Crystal record: In4NPAs2 (Amm2)

This crystal was built from Ga4NPAs2 (Amm2; itself made from GaAs by substitution) by replacing Ga by In.

The geometry is from r2SCAN (our DFT code, 500 eV cutoff) under symmetry constraints. Values from PBEsol (our DFT code), the machine-learned potential PET-MAD-S 1.6 and the hybrid HISS (our DFT code) follow a separate relaxation.

Computing times, on virtual CPUs of a shared Intel Xeon server
Method | k-points | One run
r2SCAN (our DFT code) | 11×7×7 | 3.8 min on 2 CPUs
PBEsol (our DFT code) | 11×7×7 | 4.3 min on 2 CPUs
OFR2 (VASP) | 11×7×7 | not given
r2SCAN (our DFT code, second run) | 11×7×7 | 2.5 min on 2 CPUs
HISS (our DFT code) | 10×7×7 | 3.4 min on 12 CPUs
HSE06 (our DFT code) | 10×7×7 | 3.5 min on 12 CPUs
PET-MAD-S 1.6 | n/a | under 1 s on 1 CPU
One run is the wall time to compute the 8-atom cell from scratch, at fixed geometry with those k-points, plus any analysis of its bands, orbitals and charges, which differs between methods.

The formation energy's elemental references include orthorhombic P. The hardness isn't simulated, but is estimated as 0.151 times the shear modulus, by Teter's empirical rule. In tests on known covalent crystals, that was typically within 20% of the measured hardness, and at times 50% off. It leaves out the hardening of real samples by alloying, dopants and other defects. HISS is a doubly range-separated hybrid on PBE, with exact exchange only at middle range.

Orthorhombic, Amm2 (No. 38), with a = 4.078 Å, b = 8.190 Å, c = 11.578 Å
N 2b (1/2, 0, 0.3740)
P 2b (1/2, 0, 0.8724)
In 2a (0, 0, 0.9977), 4e (1/2, 0.225, 0.2649), 2a (0, 0, 0.4749)
As 4d (0, 0.254, 0.1256)

Property | Method and value
Formation energy (eV/atom) | r2SCAN gives −0.164, PBEsol gives −0.013, PET-MAD-S 1.6 gives −0.178
Volume per atom (Å³) | r2SCAN gives 24.17, PBEsol gives 23.88, PET-MAD-S 1.6 gives 24.07, HISS gives 23.57
Bulk modulus (GPa) | PBEsol gives 68, PET-MAD-S 1.6 gives 70
Vickers hardness estimate (GPa) | PBEsol gives 3.9, PET-MAD-S 1.6 gives 4.4
Shear modulus (GPa) | PBEsol gives 26, PET-MAD-S 1.6 gives 29
Debye temperature from elasticity (K) | PBEsol gives 248, PET-MAD-S 1.6 gives 261

It has no band gap in r2SCAN.

At 0 K, r2SCAN finds no imaginary vibration at the zone centre.